Relaxed structures: TaTe4

In TaTe4, every Te atom was replaced by P or I. Each began in the structure of TaTe4, and the atoms and the lattice relaxed within its symmetry.

TaI4 (P4/mcc), unstable to distortion according to a learned potential, relaxed in PBEsol (GPAW):
{"group": "P4/mcc", "cell": {"a": 8.259, "c": 6.453}, "sites": [["I", "8m", 0.113, 0.2711, 0.5], ["Ta", "2a", 0, 0, 0.25]]}
